Orthorhombic Sr4Ni2O7 from first principles

The starting structure is that of Ca4Mn2O7 (Cmce), with Mn replaced by Ni, and Ca replaced by Sr.

Method
VASP relaxed the atoms and the lattice in PBE+U, with PBE PAW potentials (O, Ni_pv, Sr_sv), a 520 eV cutoff, Gaussian smearing of 0.05 eV, U = 6.2 eV on Ni d and 5×5×2 k-points along the computed cell's own vectors. r2SCAN was run once at that geometry, with no U, from the same starting spins. The spins are collinear and spin–orbit coupling is left out, so no moment has an orbital part. An atom's moment is the part within a sphere round it, so the atoms' moments needn't add up to the cell's. In a test, such moments on V to Ni lay typically 0.2 to 0.4 μB from measured ordered moments. In a test, a search of spin orders like the one below ended with antiparallel spins for three in four known antiferromagnets, and with parallel ones for seven in eight ferromagnets.

Computing times, on virtual CPUs of a shared Intel Xeon server
Method | k-points | Work | Runs | Total CPU time
PBE+U (VASP) | 5×5×2 | 1 cell of 26 atoms, relaxed | 8 | 15 h
r2SCAN (VASP) | 5×5×2 | 1 cell of 26 atoms, fixed geometry | 1 | 3.3 h
A total includes any relaxation, mostly from another method's geometry, and further runs for band edges, spin states, other properties or references, whose cells and meshes can differ.

The PBE+U formation energy is against the pure elements, each relaxed by the same method but with no U on Ni. It includes the fitted corrections of Wang et al. (2021) that the Materials Project uses: −0.687 eV for each O and −2.541 eV for each Ni. In a test on known compounds, such values lay typically 0.05 eV per atom from measured enthalpies, and over 0.18 in one case of ten. It doesn't show whether the crystal is stable against other compounds.

Results
Net spin moment of the 26-atom cell: PBE+U gives 4.00 μB, r2SCAN gives 4.01 μB
Formation energy: PBE+U gives −2.325 eV/atom
Volume: PBE+U gives 14.25 Å³ per atom

In PBE+U the state given has parallel spins, and a gap at the computed k-points. Its spins started with sizes of 3 μB on Ni. The crystal was first relaxed from a start with parallel spins, and two other patterns of signs were then tried at that geometry. The first state is the one given. The nearest other had antiparallel spins that cancel, and lay 20 meV per atom of Ni above it. An order that wasn't tried may lie lower. The relaxation kept the symmetry of the atoms and their starting spins. Any distortions of under 0.02 Å were then averaged out.

Structure
The crystal is orthorhombic (Cmce). Its 26-atom cell in extended XYZ format, in Å:
26
Lattice="6.3188 -2.739 0 6.3188 2.739 0 0 0 10.7008" pbc="T T T"
O 6.319 0 0
O 0 0 5.35
O 6.319 -2.539 8.328
O 6.319 0.2 7.723
O 6.319 -0.2 2.978
O 6.319 2.539 2.373
O 4.356 1.248 4.083
O 8.282 -1.491 1.268
O 8.282 1.491 9.433
O 4.356 -1.248 6.618
O 8.282 -1.248 6.618
O 4.356 1.491 9.433
O 8.282 1.248 4.083
O 4.356 -1.491 1.268
Ni 6.319 -1.368 1.383
Ni 6.319 -1.371 6.733
Ni 6.319 1.371 3.967
Ni 6.319 1.368 9.318
Sr 8.167 -1.529 3.991
Sr 4.471 1.21 1.359
Sr 4.471 -1.21 9.341
Sr 8.167 1.529 6.71
Sr 4.471 -1.529 3.991
Sr 8.167 1.21 1.359
Sr 8.167 -1.21 9.341
Sr 4.471 1.529 6.71

Spin moments in μB, in the same order of atoms:
PBE+U: −0.05 −0.05 −0.08 −0.08 −0.08 −0.08 −0.09 −0.09 −0.09 −0.09 −0.09 −0.09 −0.09 −0.09 1.32 1.32 1.32 1.32 0.00 0.00 0.00 0.00 0.00 0.00 0.00 0.00
r2SCAN: 0.01 0.01 0.06 0.06 0.06 0.06 −0.02 −0.02 −0.02 −0.02 −0.02 −0.02 −0.02 −0.02 0.93 0.93 0.93 0.93 0.00 0.00 0.00 0.00 0.00 0.00 0.00 0.00